Relaxed structures: MgCdSSe

In MgCdSSe, every Cd atom was replaced by Zn or Pb. Each began in the structure of MgCdSSe, and the atoms and the lattice relaxed within its symmetry.

MgPbSSe (P3m1), held on the lattice of MgCdSSe, relaxed in PBEsol (VASP):
{"group": "P3m1", "cell": {"a": 4.173, "c": 6.737}, "sites": [["Mg", "1a", 0, 0, 0.4921], ["Pb", "1c", "2/3", "1/3", 0.9975], ["S", "1a", 0, 0, 0.8383], ["Se", "1c", "2/3", "1/3", 0.4239]]}
